Relaxed structures: Sr2GeO4

In Sr2GeO4, a fraction x of the Ge atoms was replaced by Si. Every composition used one cell of 14 atoms with 2 of these sites, and the atoms and the lattice relaxed.

Sr2GeO4 (Fddd), relaxed in HSE06 (VASP):
{"group": "Fddd", "origin": 2, "cell": {"a": 6.584, "b": 10.51, "c": 13.051}, "sites": [["Ge", "8b", 0.125, 0.125, 0.625], ["O", "32h", 0.0321, 0.2695, 0.944], ["Sr", "16f", 0.125, 0.3117, 0.125]]}

Sr4SiGeO8 (F222), relaxed in HSE06 (VASP):
{"group": "F222", "cell": {"a": 6.508, "b": 10.369, "c": 13.005}, "sites": [["Ge", "4b", 0, 0, 0.5], ["O", "16k", 0.1018, 0.1518, 0.8167], ["O", "16k", 0.1595, 0.1055, 0.4306], ["Si", "4d", 0.25, 0.25, 0.75], ["Sr", "8f", 0, 0.1864, 0], ["Sr", "8i", 0.25, 0.0629, 0.25]]}

Sr4SiGeO8 (F222), relaxed in PBEsol (Quantum ESPRESSO):
{"group": "F222", "cell": {"a": 6.478, "b": 10.292, "c": 12.927}, "sites": [["Ge", "4b", 0, 0, 0.5], ["O", "16k", 0.1002, 0.1502, 0.8172], ["O", "16k", 0.1611, 0.1075, 0.43], ["Si", "4d", 0.25, 0.25, 0.75], ["Sr", "8f", 0, 0.1861, 0], ["Sr", "8i", 0.25, 0.0629, 0.25]]}

Sr2SiO4 (Fddd), relaxed in HSE06 (VASP):
{"group": "Fddd", "origin": 2, "cell": {"a": 6.419, "b": 10.235, "c": 12.96}, "sites": [["O", "32h", 0.0257, 0.2766, 0.942], ["Si", "8b", 0.125, 0.125, 0.625], ["Sr", "16f", 0.125, 0.3114, 0.125]]}

Sr2SiO4 (Fddd), relaxed in PBEsol (Quantum ESPRESSO):
{"group": "Fddd", "origin": 2, "cell": {"a": 6.386, "b": 10.154, "c": 12.884}, "sites": [["O", "32h", 0.0271, 0.275, 0.9426], ["Si", "8b", 0.125, 0.125, 0.625], ["Sr", "16f", 0.125, 0.3111, 0.125]]}
